Relaxed structures: Fe7Ni

One point defect at a time was put into Fe7Ni: Fe vacancy (site 1 of 4); Fe vacancy (site 4 of 4); Ni vacancy. The perfect cell has 32 atoms. Its lattice was held, and the atoms relaxed.

Fe7Ni (R-3m), spin-polarized, relaxed in PBEsol:
{"group": "R-3m", "cell": {"a": 3.961, "c": 19.423}, "sites": [["Fe", "3b", 0, 0, 0.5], ["Fe", "6c", 0, 0, 0.1256], ["Fe", "6c", 0, 0, 0.2509], ["Fe", "6c", 0, 0, 0.376], ["Ni", "3a", 0, 0, 0]]}

A neutral Fe vacancy (site 1 of 4) in Fe7Ni (R-3m), 32-atom cell, spin-polarized, relaxed in PBEsol:
{"group": "R3m", "cell": {"a": 7.923, "c": 19.423}, "sites": [["Fe", "3a", 0, 0, 0.2478], ["Fe", "3a", 0, 0, 0.375], ["Fe", "3a", 0, 0, 0.4991], ["Fe", "3a", 0, 0, 0.6239], ["Fe", "3a", 0, 0, 0.7497], ["Fe", "3a", 0, 0, 0.8756], ["Fe", "9b", 0.0001, 0.5, 0.1257], ["Fe", "9b", 0.0076, 0.5038, 0.7508], ["Fe", "9b", 0.1668, 0.3336, 0.7088], ["Fe", "9b", 0.1669, 0.3338, 0.5836], ["Fe", "9b", 0.1672, 0.3344, 0.9579], ["Fe", "9b", 0.1675, 0.335, 0.2081], ["Fe", "9b", 0.1707, 0.3415, 0.8322], ["Ni", "3a", 0, 0, 0.0022], ["Ni", "9b", 0.1674, 0.3349, 0.3334]]}

A neutral Fe vacancy (site 4 of 4) in Fe7Ni (R-3m), 32-atom cell, spin-polarized, relaxed in PBEsol:
{"group": "R-3m", "cell": {"a": 7.923, "c": 19.423}, "sites": [["Fe", "6c", 0, 0, 0.1198], ["Fe", "6c", 0, 0, 0.2486], ["Fe", "6c", 0, 0, 0.3736], ["Fe", "9e", 0, 0.5, 0], ["Fe", "18h", 0.0014, 0.5007, 0.8761], ["Fe", "18h", 0.0021, 0.501, 0.2486], ["Fe", "18h", 0.0098, 0.5049, 0.6272], ["Ni", "3b", 0, 0, 0.5], ["Ni", "9d", 0, 0.5, 0.5]]}

A neutral Ni vacancy in Fe7Ni (R-3m), 32-atom cell, spin-polarized, relaxed in PBEsol:
{"group": "R-3m", "cell": {"a": 7.923, "c": 19.423}, "sites": [["Fe", "3b", 0, 0, 0.5], ["Fe", "6c", 0, 0, 0.1219], ["Fe", "6c", 0, 0, 0.2513], ["Fe", "6c", 0, 0, 0.3755], ["Fe", "9d", 0, 0.5, 0.5], ["Fe", "18h", 0.0015, 0.5007, 0.8745], ["Fe", "18h", 0.0026, 0.5013, 0.2502], ["Fe", "18h", 0.0122, 0.5061, 0.6255], ["Ni", "9e", 0, 0.5, 0]]}
